Relaxed structures: La2Sc

Films of La2Sc with (10-10) faces were cut to different thicknesses. Each has the bulk's composition, and bare surfaces. Indices refer to the conventional cell of the ordered crystal (R32). On the hexagonal axes of the simpler crystal in which Sc and La aren't told apart, (10-10) is of the type {11-20}. The in-plane lattice was held at the bulk's, and all atoms relaxed.

The (10-10) surface of La2Sc (R32), 3.6 Å film, relaxed in r2SCAN:
12
Lattice="16.9697 0 0 0 6.3432 0 0 0 15.0823" pbc="T T F"
La 8.618 5.938 6.438
La 5.82 2.533 6.594
La 2.843 6.1 6.55
La 14.055 6.194 6.593
Sc 11.124 2.407 6.804
Sc 0.052 2.2 6.949
Sc 16.918 5.372 8.133
Sc 5.846 5.578 8.278
La 14.127 2.929 8.532
La 2.914 3.023 8.489
La 11.15 5.705 8.489
La 8.351 2.767 8.644

The (10-10) surface of La2Sc (R32), 3.6 Å film, relaxed in PBEsol:
12
Lattice="16.786 0 0 0 6.1511 0 0 0 15.0823" pbc="T T F"
La 8.48 5.75 6.478
La 5.75 2.39 6.632
La 2.851 5.984 6.629
La 13.905 6.062 6.677
Sc 11.014 2.301 6.775
Sc 0.03 2.116 6.964
Sc 16.756 5.192 8.118
Sc 5.772 5.377 8.307
La 2.881 2.986 8.405
La 13.935 2.909 8.454
La 11.036 5.466 8.45
La 8.306 2.675 8.605

The (10-10) surface of La2Sc (R32), 5.3 Å film, relaxed in r2SCAN:
18
Lattice="16.9697 0 0 0 6.3432 0 0 0 16.858" pbc="T T F"
La 13.965 4.789 6.45
La 3.607 5.448 6.826
La 6.252 2.834 6.97
Sc 0.215 3.688 6.967
La 8.108 5.636 7.017
Sc 10.467 3.017 7.117
La 14.042 1.755 7.467
Sc 16.965 0.373 7.688
La 2.828 2.01 8.429
La 11.313 6.341 8.429
Sc 5.662 0.373 9.17
La 8.585 1.755 9.391
Sc 12.159 3.017 9.741
La 14.518 5.636 9.841
La 16.374 2.834 9.888
Sc 5.441 3.688 9.891
La 2.05 5.448 10.032
La 8.661 4.789 10.409

The (10-10) surface of La2Sc (R32), 5.3 Å film, relaxed in PBEsol:
18
Lattice="16.786 0 0 0 6.1511 0 0 0 16.858" pbc="T T F"
La 13.781 4.692 6.493
La 3.677 5.222 6.886
La 6.223 2.653 7.004
Sc 0.235 3.588 6.99
La 7.921 5.497 7.038
Sc 10.331 2.941 7.14
La 13.896 1.718 7.482
Sc 16.78 0.385 7.594
La 2.798 2.01 8.429
La 11.191 6.108 8.429
Sc 5.602 0.385 9.264
La 8.485 1.718 9.376
Sc 12.051 2.941 9.718
La 14.46 5.497 9.82
La 16.158 2.653 9.854
Sc 5.361 3.588 9.868
La 1.918 5.222 9.972
La 8.6 4.692 10.365

The (10-10) surface of La2Sc (R32), 7.1 Å film, relaxed in r2SCAN:
24
Lattice="16.9697 0 0 0 6.3432 0 0 0 18.6337" pbc="T T F"
La 8.292 5.63 6.284
La 14.393 5.592 6.447
La 5.48 2.786 6.594
La 2.743 5.701 6.571
Sc 11.338 3.15 6.807
Sc 0.213 2.927 7.07
La 11.299 6.289 8.189
La 8.442 2.097 8.453
Sc 5.618 6.227 8.505
La 14.218 2.128 8.593
Sc 0.014 6.205 8.581
La 2.855 2.014 8.802
La 8.458 5.186 9.832
La 14.065 5.299 10.041
Sc 11.299 3.033 10.053
Sc 5.695 3.056 10.129
La 2.871 5.269 10.181
La 0.014 3.117 10.444
Sc 11.1 6.098 11.563
Sc 16.944 6.321 11.827
La 5.833 5.957 12.04
La 8.57 2.53 12.062
La 13.889 2.421 12.186
La 3.021 2.458 12.349

The (10-10) surface of La2Sc (R32), 7.1 Å film, relaxed in PBEsol:
24
Lattice="16.786 0 0 0 6.1511 0 0 0 18.6337" pbc="T T F"
La 8.214 5.403 6.414
La 5.43 2.711 6.643
La 14.232 5.384 6.573
La 2.718 5.491 6.675
Sc 11.216 3.042 6.819
Sc 0.176 2.862 7.12
La 11.177 6.115 8.235
La 8.344 2.042 8.461
Sc 5.557 6.038 8.524
La 14.038 2.081 8.587
Sc 0.027 6.062 8.635
La 2.841 1.978 8.78
La 8.35 5.054 9.854
Sc 11.164 2.986 9.999
La 13.938 5.156 10.046
Sc 5.634 2.962 10.109
La 2.847 5.118 10.173
La 0.013 3.04 10.399
Sc 11.015 5.937 11.514
Sc 16.761 6.118 11.815
La 8.473 2.416 11.958
La 5.761 5.787 11.991
La 13.745 2.309 12.061
La 2.977 2.327 12.219
